Relaxed structures from a DFT study of interstitial Al in BaTiO3 (P4mm)

They can include metastable forms and reference structures, such as a clean host or a free molecule. Learned potentials proposed many of the starting structures, and made any amorphous part.

A periodic cell (AlBa12O36Ti12, charge +3), relaxed in r2SCAN:
61
Lattice="-3.972 -7.944 -4.1134 3.972 -7.944 4.1134 -7.944 3.972 4.1134" pbc="T T T"
Ti -6.034 -5.89 -2.197
O -2.023 -11.879 -2.038
O -3.959 -9.728 -2.012
O -5.749 -7.947 -1.995
Al -3.967 -7.949 -2.012
O -2.186 -7.945 -1.984
O -3.972 -6.169 -1.98
O -7.908 -6.005 -2.028
O -2.037 -4.009 -2.032
Ba -3.968 -11.86 -0.023
Ba -7.896 -7.951 -0.039
Ba -0.051 -7.936 -0.027
Ba -7.952 -3.978 -0.042
Ba -3.976 -4.028 -0.023
O -1.97 -13.908 0.099
O -5.918 -9.895 0.129
O -9.929 -5.948 0.082
O -5.938 -2.015 0.127
O -1.97 -1.984 0.091
O -1.995 -9.921 0.182
O -5.95 -5.967 0.178
O -1.99 -5.96 0.177
Ba -3.956 -7.919 0.553
Ti -9.858 -6.035 1.903
Ti -2.057 -2.057 1.92
Ti -9.866 -1.921 1.92
Ti -5.967 -9.935 1.956
Ti -1.949 -9.948 2.007
O 1.951 -7.942 2.02
Ti -5.975 -5.907 2.007
Ti -1.927 -5.939 2.013
Ti -5.959 -1.99 1.95
O -1.941 -11.959 2.119
O -5.935 -11.93 2.059
O 0.01 -9.959 2.118
O -7.983 -5.913 2.106
O 0.021 -5.93 2.1
O -5.959 -3.953 2.134
O -1.925 -3.929 2.113
O -7.976 -2.018 2.082
O -3.935 -1.959 2.088
O -5.952 -0.007 2.081
O -3.958 -9.953 2.168
O -5.977 -7.942 2.168
O -1.942 -7.941 2.181
O -3.959 -5.921 2.178
Ba -7.961 -7.965 4.058
Ba 0.021 -7.953 4.069
Ba -3.964 -7.939 4.123
Ba -3.971 -3.968 4.056
Ba -7.951 0.018 4.051
O -5.992 -9.965 4.219
O -6.008 -5.967 4.202
O -1.938 -5.949 4.198
O -5.977 -1.954 4.179
Ti -6.019 -5.97 6.016
Ti -1.98 -5.999 6.02
Ti -5.996 -1.98 5.998
O -3.975 -5.995 6.135
O -3.988 -1.969 6.155
Ba -3.997 -3.994 7.728

A periodic cell (AlBa26O78Ti26, charge +3), relaxed in r2SCAN:
131
Lattice="11.9159 3.972 0 0 11.9159 -4.1134 3.972 0 12.3402" pbc="T T T"
Ti 2.071 9.855 -2.166
Ti 9.954 9.896 -2.154
Ti 9.854 13.819 -2.18
Ti 6.006 9.944 -2.143
O 1.942 7.987 -1.993
O 5.944 7.973 -1.989
O 11.916 9.942 -1.992
O 3.935 9.988 -1.996
O 7.948 9.963 -1.997
O 1.781 11.917 -1.962
O 5.969 11.937 -1.986
O 9.974 11.958 -1.998
O 7.974 13.942 -2.007
O 11.911 14.104 -1.971
Ba 7.935 3.974 -0.052
Ba 3.98 3.987 -0.046
Ba 3.974 7.947 -0.014
Ba 11.917 7.943 -0.043
Ba 7.921 7.959 -0.037
Ba 3.952 11.915 0.005
Ba 7.938 11.915 -0.008
Ba 11.914 11.952 -0.001
O 1.976 1.973 0.118
O 5.953 1.981 0.132
O 9.944 5.946 0.094
O 1.979 5.957 0.128
O 5.959 5.952 0.12
O 5.951 9.93 0.117
O 9.935 9.934 0.121
O 1.972 9.941 0.18
O 9.937 13.915 0.178
Ti 2.059 2.069 1.943
Ti 9.842 6.035 1.927
Ti 5.955 1.986 1.962
Ti 5.899 5.949 1.958
Ti 1.951 5.994 1.96
Ti 2.026 9.898 2.023
Ti 5.972 9.923 1.958
Ti 9.928 9.966 1.953
Ti 9.887 13.883 2.018
O 3.942 1.944 2.114
O 1.942 3.931 2.117
O 5.946 3.95 2.116
O 10.128 3.972 2.137
Al 11.913 3.972 2.126
O 11.915 5.757 2.137
O 3.972 5.924 2.105
O 7.982 5.9 2.101
O 1.994 7.912 2.127
O 5.971 7.911 2.102
O 9.973 7.901 2.105
O 3.983 9.899 2.125
O 7.958 9.899 2.099
O 11.918 9.917 2.111
O 5.959 11.904 2.1
O 9.921 11.889 2.128
O 7.939 13.883 2.126
O 11.914 13.873 2.186
Ba 3.987 11.909 4.045
Ba 3.979 3.973 4.105
Ba 7.967 3.975 4.114
Ba 3.983 7.922 4.092
Ba 7.948 7.931 4.081
Ba 11.911 7.917 4.117
Ba 7.935 11.898 4.09
Ba 11.9 11.898 4.095
O 5.961 1.987 4.23
O 5.97 5.952 4.223
O 5.98 9.903 4.188
O 9.927 9.911 4.231
O 13.902 9.913 4.229
O 9.908 13.884 4.242
O 13.899 13.864 4.207
O 1.975 1.978 4.291
O 9.94 5.948 4.295
Ba 11.915 3.98 4.693
Ti 5.992 9.874 6.016
Ti 13.868 13.85 6.03
Ti 5.966 1.985 6.071
Ti 5.951 5.936 6.06
Ti 9.886 6.016 6.135
Ti 13.941 6.011 6.134
Ti 9.93 9.939 6.061
Ti 13.898 9.924 6.061
Ti 9.911 13.896 6.069
O 3.985 1.998 6.239
O 5.97 3.978 6.215
O 3.978 5.968 6.217
O 7.936 5.973 6.245
O 5.969 7.947 6.207
O 9.915 7.957 6.25
O 13.915 7.96 6.245
O 3.975 9.906 6.155
O 7.94 9.924 6.212
O 11.914 9.926 6.222
O 5.981 11.926 6.151
O 9.917 11.915 6.229
O 13.893 11.913 6.218
O 11.913 13.893 6.215
O 9.908 3.965 6.308
O 13.924 3.965 6.307
O 11.914 5.984 6.307
Ba 3.977 11.911 7.728
Ba 3.987 3.988 8.198
Ba 7.945 3.987 8.203
Ba 3.979 7.943 8.174
Ba 7.946 7.947 8.204
Ba 11.903 7.965 8.207
Ba 7.941 11.909 8.179
Ba 11.898 11.897 8.178
O 5.977 2.006 8.311
Ba 11.899 3.976 8.284
O 13.903 5.997 8.325
O 5.945 9.945 8.342
O 13.913 13.91 8.333
O 5.954 5.977 8.361
O 9.908 5.984 8.368
O 9.919 9.944 8.366
O 13.907 9.948 8.362
Ti 5.985 1.998 10.13
Ti 13.866 5.987 10.148
Ti 5.95 5.925 10.187
Ti 9.905 5.973 10.199
O 3.977 2.019 10.276
O 7.939 2.002 10.337
O 5.964 3.989 10.328
O 9.927 3.982 10.339
O 13.882 3.981 10.266
O 11.917 5.987 10.328
O 13.896 7.967 10.336
O 7.931 5.988 10.353

A periodic cell (AlBa12O36Ti12, charge +3), relaxed in HSE06:
61
Lattice="-3.972 -7.944 -4.1134 3.972 -7.944 4.1134 -7.944 3.972 4.1134" pbc="T T T"
Ti -6.037 -5.889 -2.22
O -2.022 -11.873 -2.041
O -3.957 -9.732 -2.002
O -5.752 -7.947 -1.987
Al -3.964 -7.947 -1.997
O -2.177 -7.944 -1.977
O -3.966 -6.161 -1.969
O -7.898 -6.005 -2.026
O -2.033 -4.016 -2.035
Ba -7.956 -3.976 -0.064
Ba -3.967 -11.851 -0.033
Ba -0.059 -7.931 -0.039
Ba -3.972 -4.037 -0.036
O -1.977 -13.898 0.119
O -9.92 -5.959 0.101
O -5.938 -2.017 0.148
O -1.977 -1.994 0.113
O -5.919 -9.898 0.163
O -1.989 -9.926 0.212
O -5.952 -5.96 0.212
O -1.984 -5.956 0.209
Ba -3.954 -7.916 0.576
Ti -5.973 -9.938 1.941
Ti -9.857 -6.038 1.879
Ti -2.061 -2.061 1.898
Ti -5.962 -1.992 1.926
Ti -9.865 -1.919 1.894
Ti -1.947 -9.955 1.985
Ti -5.983 -5.898 1.99
Ti -1.922 -5.935 1.992
O -1.938 -11.965 2.127
O -5.943 -11.933 2.068
O 0.013 -9.956 2.123
O -7.989 -5.91 2.112
O 0.023 -5.933 2.106
O -5.956 -3.951 2.14
O -1.925 -3.922 2.123
O -7.979 -2.015 2.08
O -3.928 -1.96 2.094
O -5.956 -0.009 2.077
O -3.953 -9.942 2.169
O -5.968 -7.941 2.166
O -1.951 -7.941 2.182
O -3.96 -5.929 2.183
Ba -7.965 -7.967 4.034
Ba -3.976 -3.969 4.035
Ba -7.953 0.019 4.033
Ba 0.023 -7.952 4.051
Ba -3.964 -7.933 4.12
Ba -3.918 -0.011 4.058
O -5.984 -9.954 4.237
O -6.016 -5.971 4.224
O -1.936 -5.953 4.221
O -5.983 -1.951 4.205
Ti -6.029 -5.972 5.996
Ti -1.982 -6.006 5.999
Ti -6.004 -1.979 5.98
O -3.969 -5.99 6.138
O -5.988 -3.971 6.134
O -3.988 -1.978 6.164
Ba -4.001 -3.997 7.707

A periodic cell (AlBa12O36Ti12, charge +2, net moment 1 μB), relaxed in HSE06:
61
Lattice="-3.972 -7.944 -4.1134 3.972 -7.944 4.1134 -7.944 3.972 4.1134" pbc="T T T"
Ti -6.032 -5.88 -2.217
O -3.952 -9.731 -1.999
Al -3.967 -7.95 -1.997
O -2.187 -7.952 -1.986
O -5.75 -7.947 -2.006
O -3.978 -6.169 -1.96
O -7.882 -5.98 -2.023
O -2.055 -4.003 -2.037
Ba -7.876 -7.951 -0.056
Ba -7.94 -3.965 -0.05
Ba -3.967 -11.848 -0.022
Ba -0.068 -7.942 -0.041
Ba -3.979 -4.024 -0.025
O -1.973 -13.895 0.111
O -9.929 -5.949 0.089
O -5.929 -2.024 0.096
O -1.962 -1.993 0.089
O -5.911 -9.896 0.163
O -1.992 -9.926 0.232
O -5.946 -5.981 0.202
O -1.993 -5.96 0.217
Ba -3.953 -7.922 0.583
Ti -9.858 -6.045 1.872
Ti -2.056 -2.062 1.892
Ti -5.955 -1.99 1.949
Ti -9.869 -1.918 1.891
Ti -5.964 -9.935 1.956
Ti -1.94 -9.944 2.03
Ti -5.967 -5.88 2.001
Ti -1.917 -5.934 2.006
O -1.92 -11.968 2.125
O -5.943 -11.9 2.082
O 0.014 -9.946 2.125
O -8.014 -5.937 2.106
O 0.029 -5.94 2.101
O -5.967 -4.042 2.147
O -1.906 -3.935 2.115
O 1.928 -3.936 2.061
O -8.05 -2.023 2.083
O -3.867 -1.954 2.095
O -5.949 0.085 2.077
O -3.952 -9.952 2.174
O -5.971 -7.981 2.178
O -1.942 -7.939 2.186
O -3.941 -5.944 2.193
Ba -7.966 -7.957 4.035
Ba -3.96 -3.969 4.036
Ba -7.961 0.012 4.018
Ba 0.015 -7.958 4.06
Ba -3.949 -7.946 4.13
O -6.008 -9.96 4.22
O -6.021 -5.981 4.218
O -1.929 -5.93 4.211
O -5.988 -1.951 4.18
Ti -6.023 -5.974 5.997
Ti -1.977 -6.016 6.011
Ti -5.999 -1.985 5.97
O -4.002 -5.972 6.131
O -5.996 -3.962 6.126
O -4.016 -1.969 6.154
Ba -4.003 -3.99 7.706

A periodic cell (AlBa12O36Ti12, charge +3), relaxed in DD-RSH-CAM:
61
Lattice="-3.972 -7.944 -4.1134 3.972 -7.944 4.1134 -7.944 3.972 4.1134" pbc="T T T"
Ti -6.039 -5.887 -2.23
O -2.025 -11.871 -2.045
O -3.955 -9.722 -2.013
O -5.742 -7.947 -1.998
Al -3.963 -7.947 -2.005
O -2.186 -7.943 -1.991
O -3.965 -6.171 -1.979
O -7.894 -6.009 -2.029
O -2.038 -4.018 -2.041
Ba -7.947 -3.977 -0.069
Ba -3.972 -11.847 -0.032
Ba -0.059 -7.931 -0.039
Ba -3.975 -4.038 -0.034
O -1.977 -13.895 0.119
O -9.917 -5.961 0.098
O -1.978 -1.998 0.116
O -5.919 -9.896 0.176
O -1.99 -9.925 0.23
O -5.953 -5.96 0.23
O -1.987 -5.956 0.231
O -5.935 -2.021 0.159
Ba -3.958 -7.913 0.579
Ti -5.975 -9.937 1.945
Ti -9.854 -6.04 1.867
Ti -2.062 -2.064 1.893
Ti -5.961 -1.993 1.927
Ti -9.862 -1.915 1.879
Ti -1.946 -9.955 1.992
O 1.954 -7.946 2.023
Ti -5.983 -5.893 1.999
Ti -1.916 -5.934 2.005
O -1.936 -11.969 2.123
O -5.939 -11.933 2.071
O 0.016 -9.958 2.124
O -7.995 -5.908 2.11
O 0.025 -5.931 2.107
O -5.959 -3.949 2.144
O -1.922 -3.919 2.122
O -7.982 -2.018 2.076
O -3.925 -1.957 2.093
O -5.952 -0.009 2.074
O -3.95 -9.945 2.168
O -5.972 -7.945 2.166
O -1.948 -7.941 2.181
O -3.963 -5.926 2.184
Ba -7.964 -7.96 4.028
Ba 0.016 -7.953 4.049
Ba -3.972 -3.968 4.039
Ba -7.954 0.012 4.023
Ba -3.962 -7.93 4.117
Ba -3.914 -0.012 4.061
O -5.984 -9.956 4.231
O -6.019 -5.969 4.229
O -1.933 -5.95 4.226
O -5.982 -1.951 4.213
Ti -6.038 -5.971 5.992
Ti -1.984 -6.007 5.997
Ti -6.005 -1.979 5.979
O -3.967 -5.991 6.138
O -3.99 -1.977 6.167
Ba -4.003 -4.002 7.708

A periodic cell (AlBa12O36Ti12, charge +2, net moment 1 μB), relaxed in DD-RSH-CAM:
61
Lattice="-3.972 -7.944 -4.1134 3.972 -7.944 4.1134 -7.944 3.972 4.1134" pbc="T T T"
Ti -6.03 -5.882 -2.216
O -3.947 -9.724 -1.999
Al -3.966 -7.951 -2
O -5.737 -7.95 -2.011
O -2.196 -7.949 -1.992
O -3.978 -6.177 -1.963
O -7.881 -5.976 -2.027
O -2.058 -4.009 -2.044
Ba -7.867 -7.951 -0.065
Ba -3.959 -11.839 -0.023
Ba -0.079 -7.943 -0.042
Ba -7.942 -3.967 -0.047
Ba -3.982 -4.03 -0.02
O -1.972 -13.891 0.122
O -9.927 -5.951 0.087
O -5.927 -2.026 0.078
O -1.954 -2.001 0.095
O -5.909 -9.898 0.18
O -5.947 -5.989 0.219
O -1.997 -5.958 0.238
O -1.991 -9.925 0.261
Ba -3.945 -7.923 0.59
Ti -9.862 -6.042 1.856
Ti -2.046 -2.062 1.889
Ti -9.88 -1.919 1.875
Ti -5.963 -9.932 1.96
Ti -5.971 -5.881 2.005
Ti -1.914 -5.93 2.015
O 1.93 -3.933 2.05
Ti -5.956 -1.99 1.952
O -1.92 -11.975 2.131
O -5.948 -11.904 2.079
Ti -1.934 -9.945 2.055
O 0.025 -9.944 2.127
O -8.018 -5.941 2.107
O 0.031 -5.94 2.101
O -5.971 -4.063 2.148
O -1.901 -3.929 2.115
O -8.074 -2.027 2.08
O -3.844 -1.95 2.093
O -5.948 0.109 2.07
O -3.953 -9.947 2.18
O -5.97 -7.983 2.177
O -1.943 -7.935 2.196
O -3.948 -5.95 2.199
Ba -7.977 -7.95 4.032
Ba -3.961 -3.968 4.022
Ba -7.964 0.01 4.008
Ba 0.022 -7.961 4.064
Ba -3.951 -7.945 4.133
O -6.017 -9.955 4.214
O -6.024 -5.985 4.223
O -1.926 -5.922 4.213
O -5.987 -1.95 4.174
Ti -6.028 -5.978 5.995
Ti -1.974 -6.012 6.003
Ti -6.006 -1.983 5.958
O -3.994 -5.965 6.12
O -5.993 -3.961 6.117
O -4.023 -1.973 6.147
Ba -4.009 -3.993 7.708
